Relaxed structures: SrPb5Te6

In SrPb5Te6 at 1.5 GPa, every Te atom was replaced by S or Se. Each began in the structure of SrPb5Te6, and the atoms and the lattice relaxed at 1.5 GPa within its symmetry.

SrPb5Te6 (C2/m), at 1.5 GPa, relaxed in HSE06:
{"group": "C2/m", "cell": {"a": 7.937, "b": 13.745, "c": 7.935, "beta": 109.46}, "sites": [["Pb", "2d", 0, 0.5, 0.5], ["Pb", "4g", 0, 0.3332, 0], ["Pb", "4h", 0, 0.1655, 0.5], ["Sr", "2a", 0, 0, 0], ["Te", "4i", 0.2461, 0.5, 0.2505], ["Te", "8j", 0.2472, 0.3314, 0.7475]]}

SrPb5S6 (C2/m), at 1.5 GPa, relaxed in HSE06:
{"group": "C2/m", "cell": {"a": 7.265, "b": 12.587, "c": 7.268, "beta": 109.46}, "sites": [["Pb", "2d", 0, 0.5, 0.5], ["Pb", "4g", 0, 0.3332, 0], ["Pb", "4h", 0, 0.1664, 0.5], ["S", "4i", 0.2494, 0, 0.7501], ["S", "8j", 0.2493, 0.1664, 0.2491], ["Sr", "2a", 0, 0, 0]]}

SrPb5S6 (C2/m), at 1.5 GPa, relaxed in PBEsol:
{"group": "C2/m", "cell": {"a": 7.191, "b": 12.454, "c": 7.192, "beta": 109.46}, "sites": [["Pb", "2d", 0, 0.5, 0.5], ["Pb", "4g", 0, 0.3333, 0], ["Pb", "4h", 0, 0.1664, 0.5], ["S", "4i", 0.2496, 0, 0.7505], ["S", "8j", 0.2493, 0.1665, 0.249], ["Sr", "2a", 0, 0, 0]]}

SrPb5S6 (C2/m), at 1.5 GPa, relaxed in r2SCAN:
{"group": "C2/m", "cell": {"a": 7.275, "b": 12.601, "c": 7.276, "beta": 109.46}, "sites": [["Pb", "2d", 0, 0.5, 0.5], ["Pb", "4g", 0, 0.3334, 0], ["Pb", "4h", 0, 0.1667, 0.5], ["S", "4i", 0.2495, 0, 0.7504], ["S", "8j", 0.2493, 0.1664, 0.2491], ["Sr", "2a", 0, 0, 0]]}

SrPb5Se6 (C2/m), at 1.5 GPa, relaxed in HSE06:
{"group": "C2/m", "cell": {"a": 7.513, "b": 13.014, "c": 7.515, "beta": 109.46}, "sites": [["Pb", "2d", 0, 0.5, 0.5], ["Pb", "4g", 0, 0.3333, 0], ["Pb", "4h", 0, 0.1663, 0.5], ["Se", "4i", 0.2491, 0.5, 0.25], ["Se", "8j", 0.2495, 0.3328, 0.7498], ["Sr", "2a", 0, 0, 0]]}

SrPb5Se6 (C2/m), at 1.5 GPa, relaxed in PBEsol:
{"group": "C2/m", "cell": {"a": 7.434, "b": 12.874, "c": 7.434, "beta": 109.46}, "sites": [["Pb", "2d", 0, 0.5, 0.5], ["Pb", "4g", 0, 0.3333, 0], ["Pb", "4h", 0, 0.1661, 0.5], ["Se", "4i", 0.2489, 0.5, 0.2497], ["Se", "8j", 0.2495, 0.3328, 0.7499], ["Sr", "2a", 0, 0, 0]]}

SrPb5Se6 (C2/m), at 1.5 GPa, relaxed in r2SCAN:
{"group": "C2/m", "cell": {"a": 7.522, "b": 13.028, "c": 7.522, "beta": 109.46}, "sites": [["Pb", "2d", 0, 0.5, 0.5], ["Pb", "4g", 0, 0.3334, 0], ["Pb", "4h", 0, 0.1665, 0.5], ["Se", "4i", 0.2492, 0.5, 0.2499], ["Se", "8j", 0.2496, 0.3329, 0.7499], ["Sr", "2a", 0, 0, 0]]}
